Relaxed structures: HfGa7

In HfGa7, every Ga atom was replaced by Al, Si or Zn. Each began in the structure of HfGa7, and the atoms and the lattice relaxed within its symmetry.

HfGa7 (Fm-3m), relaxed in PBEsol (our DFT code):
{"group": "Fm-3m", "cell": {"a": 8.192}, "sites": [["Ga", "4b", 0, 0, 0.5], ["Ga", "24d", 0, 0.25, 0.25], ["Hf", "4a", 0, 0, 0]]}

HfGa7 (Fm-3m), relaxed in LDA (VASP):
{"group": "Fm-3m", "cell": {"a": 8.099}, "sites": [["Ga", "4b", 0, 0, 0.5], ["Ga", "24d", 0, 0.25, 0.25], ["Hf", "4a", 0, 0, 0]]}

HfGa7 (Fm-3m), relaxed in r2SCAN+SOC (our DFT code):
{"group": "Fm-3m", "cell": {"a": 8.223}, "sites": [["Ga", "4b", 0, 0, 0.5], ["Ga", "24d", 0, 0.25, 0.25], ["Hf", "4a", 0, 0, 0]]}

HfGa7 (Fm-3m), relaxed in OFR2 (VASP):
{"group": "Fm-3m", "cell": {"a": 8.156}, "sites": [["Ga", "4b", 0, 0, 0.5], ["Ga", "24d", 0, 0.25, 0.25], ["Hf", "4a", 0, 0, 0]]}

HfGa7 (Fm-3m), relaxed in HSE06 (our DFT code):
{"group": "Fm-3m", "cell": {"a": 8.285}, "sites": [["Ga", "4b", 0, 0, 0.5], ["Ga", "24d", 0, 0.25, 0.25], ["Hf", "4a", 0, 0, 0]]}

HfGa7 (Fm-3m), relaxed in rev-vdW-DF2 (CP2K):
{"group": "Fm-3m", "cell": {"a": 8.347}, "sites": [["Ga", "4b", 0, 0, 0.5], ["Ga", "24d", 0, 0.25, 0.25], ["Hf", "4a", 0, 0, 0]]}

HfAl7 (Fm-3m), relaxed in PBEsol (our DFT code):
{"group": "Fm-3m", "cell": {"a": 8.115}, "sites": [["Al", "4b", 0, 0, 0.5], ["Al", "24d", 0, 0.25, 0.25], ["Hf", "4a", 0, 0, 0]]}

HfAl7 (Fm-3m), relaxed in LDA (VASP):
{"group": "Fm-3m", "cell": {"a": 8.063}, "sites": [["Al", "4b", 0, 0, 0.5], ["Al", "24d", 0, 0.25, 0.25], ["Hf", "4a", 0, 0, 0]]}

HfAl7 (Fm-3m), relaxed in r2SCAN+SOC (our DFT code):
{"group": "Fm-3m", "cell": {"a": 8.103}, "sites": [["Al", "4b", 0, 0, 0.5], ["Al", "24d", 0, 0.25, 0.25], ["Hf", "4a", 0, 0, 0]]}

HfAl7 (Fm-3m), relaxed in OFR2 (VASP):
{"group": "Fm-3m", "cell": {"a": 8.086}, "sites": [["Al", "4b", 0, 0, 0.5], ["Al", "24d", 0, 0.25, 0.25], ["Hf", "4a", 0, 0, 0]]}

HfAl7 (Fm-3m), relaxed in HSE06 (our DFT code):
{"group": "Fm-3m", "cell": {"a": 8.143}, "sites": [["Al", "4b", 0, 0, 0.5], ["Al", "24d", 0, 0.25, 0.25], ["Hf", "4a", 0, 0, 0]]}

HfAl7 (Fm-3m), relaxed in rev-vdW-DF2 (CP2K):
{"group": "Fm-3m", "cell": {"a": 8.18}, "sites": [["Al", "4b", 0, 0, 0.5], ["Al", "24d", 0, 0.25, 0.25], ["Hf", "4a", 0, 0, 0]]}

HfSi7 (Fm-3m), unstable to distortion according to a learned potential, relaxed in PBEsol (our DFT code):
{"group": "Fm-3m", "cell": {"a": 7.782}, "sites": [["Hf", "4a", 0, 0, 0], ["Si", "4b", 0, 0, 0.5], ["Si", "24d", 0, 0.25, 0.25]]}

HfSi7 (Fm-3m), unstable to distortion according to a learned potential, relaxed in LDA (VASP):
{"group": "Fm-3m", "cell": {"a": 7.762}, "sites": [["Hf", "4a", 0, 0, 0], ["Si", "4b", 0, 0, 0.5], ["Si", "24d", 0, 0.25, 0.25]]}

HfSi7 (Fm-3m), unstable to distortion according to a learned potential, relaxed in r2SCAN+SOC (our DFT code):
{"group": "Fm-3m", "cell": {"a": 7.785}, "sites": [["Hf", "4a", 0, 0, 0], ["Si", "4b", 0, 0, 0.5], ["Si", "24d", 0, 0.25, 0.25]]}

HfSi7 (Fm-3m), unstable to distortion according to a learned potential, relaxed in OFR2 (VASP):
{"group": "Fm-3m", "cell": {"a": 7.8}, "sites": [["Hf", "4a", 0, 0, 0], ["Si", "4b", 0, 0, 0.5], ["Si", "24d", 0, 0.25, 0.25]]}

HfSi7 (Fm-3m), unstable to distortion according to a learned potential, relaxed in HSE06 (our DFT code):
{"group": "Fm-3m", "cell": {"a": 7.816}, "sites": [["Hf", "4a", 0, 0, 0], ["Si", "4b", 0, 0, 0.5], ["Si", "24d", 0, 0.25, 0.25]]}

HfSi7 (Fm-3m), unstable to distortion according to a learned potential, relaxed in rev-vdW-DF2 (CP2K):
{"group": "Fm-3m", "cell": {"a": 7.894}, "sites": [["Hf", "4a", 0, 0, 0], ["Si", "4b", 0, 0, 0.5], ["Si", "24d", 0, 0.25, 0.25]]}

HfZn7 (Fm-3m), unstable to distortion according to a learned potential, relaxed in LDA (VASP):
{"group": "Fm-3m", "cell": {"a": 7.799}, "sites": [["Hf", "4a", 0, 0, 0], ["Zn", "4b", 0, 0, 0.5], ["Zn", "24d", 0, 0.25, 0.25]]}

HfZn7 (Fm-3m), unstable to distortion according to a learned potential, relaxed in r2SCAN+SOC (our DFT code):
{"group": "Fm-3m", "cell": {"a": 7.935}, "sites": [["Hf", "4a", 0, 0, 0], ["Zn", "4b", 0, 0, 0.5], ["Zn", "24d", 0, 0.25, 0.25]]}

HfZn7 (Fm-3m), unstable to distortion according to a learned potential, relaxed in OFR2 (VASP):
{"group": "Fm-3m", "cell": {"a": 7.896}, "sites": [["Hf", "4a", 0, 0, 0], ["Zn", "4b", 0, 0, 0.5], ["Zn", "24d", 0, 0.25, 0.25]]}

HfZn7 (Fm-3m), unstable to distortion according to a learned potential, relaxed in rev-vdW-DF2 (CP2K):
{"group": "Fm-3m", "cell": {"a": 8.032}, "sites": [["Hf", "4a", 0, 0, 0], ["Zn", "4b", 0, 0, 0.5], ["Zn", "24d", 0, 0.25, 0.25]]}

HfAl7 (Fm-3m), held on the lattice of HfGa7, relaxed in r2SCAN (our DFT code):
{"group": "Fm-3m", "cell": {"a": 8.225}, "sites": [["Al", "4b", 0, 0, 0.5], ["Al", "24d", 0, 0.25, 0.25], ["Hf", "4a", 0, 0, 0]]}

HfAl7 (Fm-3m), held on the lattice of HfGa7, relaxed in PBEsol (our DFT code):
{"group": "Fm-3m", "cell": {"a": 8.192}, "sites": [["Al", "4b", 0, 0, 0.5], ["Al", "24d", 0, 0.25, 0.25], ["Hf", "4a", 0, 0, 0]]}

HfAl7 (Fm-3m), held on the lattice of HfGa7, relaxed in LDA (VASP):
{"group": "Fm-3m", "cell": {"a": 8.099}, "sites": [["Al", "4b", 0, 0, 0.5], ["Al", "24d", 0, 0.25, 0.25], ["Hf", "4a", 0, 0, 0]]}

HfAl7 (Fm-3m), held on the lattice of HfGa7, relaxed in r2SCAN+SOC (our DFT code):
{"group": "Fm-3m", "cell": {"a": 8.223}, "sites": [["Al", "4b", 0, 0, 0.5], ["Al", "24d", 0, 0.25, 0.25], ["Hf", "4a", 0, 0, 0]]}

HfAl7 (Fm-3m), held on the lattice of HfGa7, relaxed in OFR2 (VASP):
{"group": "Fm-3m", "cell": {"a": 8.157}, "sites": [["Al", "4b", 0, 0, 0.5], ["Al", "24d", 0, 0.25, 0.25], ["Hf", "4a", 0, 0, 0]]}

HfAl7 (Fm-3m), held on the lattice of HfGa7, relaxed in HSE06 (our DFT code):
{"group": "Fm-3m", "cell": {"a": 8.285}, "sites": [["Al", "4b", 0, 0, 0.5], ["Al", "24d", 0, 0.25, 0.25], ["Hf", "4a", 0, 0, 0]]}

HfAl7 (Fm-3m), held on the lattice of HfGa7, relaxed in rev-vdW-DF2 (CP2K):
{"group": "Fm-3m", "cell": {"a": 8.346}, "sites": [["Al", "4b", 0, 0, 0.5], ["Al", "24d", 0, 0.25, 0.25], ["Hf", "4a", 0, 0, 0]]}
